Relaxed structures: Sc2SbSe

Films of Sc2SbSe with (001) faces were cut to different thicknesses. Each has the bulk's composition, and bare surfaces. Indices refer to the conventional cell of the ordered crystal (Pmmn). On the hexagonal axes of the simpler crystal in which Se and Sb aren't told apart, (001) is of the type {10-10}. The in-plane lattice was held at the bulk's, and all atoms relaxed.

The (001) surface of Sc2SbSe (Pmmn), 6.9 Å film, relaxed in r2SCAN (VASP):
8
Lattice="4.0219 0 0 0 6.666 0 0 0 18.7867" pbc="T T F"
Sb 0 0 6.466
Sc 2.011 1.546 7.814
Sc 2.011 5.12 7.814
Se 0 3.333 8.702
Se 2.011 0 10.085
Sc 0 1.787 10.973
Sc 0 4.879 10.973
Sb 2.011 3.333 12.32

The (001) surface of Sc2SbSe (Pmmn), 6.9 Å film, relaxed in PBEsol (VASP):
8
Lattice="3.9518 0 0 0 6.6139 0 0 0 18.7867" pbc="T T F"
Sb 0 0 6.51
Sc 1.976 1.543 7.853
Sc 1.976 5.071 7.853
Se 0 3.307 8.711
Se 1.976 0 10.076
Sc 0 1.764 10.934
Sc 0 4.85 10.934
Sb 1.976 3.307 12.277

The (001) surface of Sc2SbSe (Pmmn), 13.8 Å film, relaxed in r2SCAN (VASP):
16
Lattice="4.0219 0 0 0 6.666 0 0 0 25.6903" pbc="T T F"
Sb 0 0 6.4
Sc 2.011 1.553 7.751
Sc 2.011 5.113 7.751
Se 0 3.333 8.71
Se 2.011 0 9.973
Sc 0 1.662 11.015
Sc 0 5.004 11.015
Sb 2.011 3.333 12.259
Sb 0 0 13.431
Sc 2.011 1.671 14.676
Sc 2.011 4.995 14.676
Se 0 3.333 15.718
Se 2.011 0 16.98
Sc 0 1.78 17.939
Sc 0 4.886 17.939
Sb 2.011 3.333 19.29

The (001) surface of Sc2SbSe (Pmmn), 13.8 Å film, relaxed in PBEsol (VASP):
16
Lattice="3.9518 0 0 0 6.6139 0 0 0 25.6903" pbc="T T F"
Sb 0 0 6.49
Sc 1.976 1.549 7.842
Sc 1.976 5.065 7.842
Se 0 3.307 8.766
Se 1.976 0 10.023
Sc 0 1.647 11.02
Sc 0 4.967 11.02
Sb 1.976 3.307 12.281
Sb 0 0 13.41
Sc 1.976 1.66 14.67
Sc 1.976 4.954 14.67
Se 0 3.307 15.667
Se 1.976 0 16.924
Sc 0 1.758 17.849
Sc 0 4.856 17.849
Sb 1.976 3.307 19.2

The (001) surface of Sc2SbSe (Pmmn), 20.7 Å film, relaxed in r2SCAN (VASP):
24
Lattice="4.0219 0 0 0 6.666 0 0 0 32.594" pbc="T T F"
Sb 0 0 6.342
Sc 2.011 1.553 7.696
Sc 2.011 5.113 7.696
Se 0 3.333 8.655
Se 2.011 0 9.916
Sc 0 1.661 10.957
Sc 0 5.005 10.957
Sb 2.011 3.333 12.205
Sb 0 0 13.372
Sc 2.011 1.679 14.622
Sc 2.011 4.987 14.622
Se 0 3.333 15.733
Se 2.011 0 16.861
Sc 0 1.654 17.972
Sc 0 5.012 17.972
Sb 2.011 3.333 19.222
Sb 0 0 20.388
Sc 2.011 1.672 21.637
Sc 2.011 4.994 21.637
Se 0 3.333 22.678
Se 2.011 0 23.939
Sc 0 1.78 24.898
Sc 0 4.886 24.898
Sb 2.011 3.333 26.252

The (001) surface of Sc2SbSe (Pmmn), 20.7 Å film, relaxed in PBEsol (VASP):
24
Lattice="3.9518 0 0 0 6.6139 0 0 0 32.594" pbc="T T F"
Sb 0 0 6.489
Sc 1.976 1.549 7.841
Sc 1.976 5.065 7.841
Se 0 3.307 8.766
Se 1.976 0 10.022
Sc 0 1.646 11.018
Sc 0 4.968 11.018
Sb 1.976 3.307 12.283
Sb 0 0 13.406
Sc 1.976 1.668 14.674
Sc 1.976 4.946 14.674
Se 0 3.307 15.731
Se 1.976 0 16.863
Sc 0 1.639 17.92
Sc 0 4.975 17.92
Sb 1.976 3.307 19.188
Sb 0 0 20.311
Sc 1.976 1.661 21.576
Sc 1.976 4.953 21.576
Se 0 3.307 22.572
Se 1.976 0 23.828
Sc 0 1.758 24.753
Sc 0 4.856 24.753
Sb 1.976 3.307 26.105
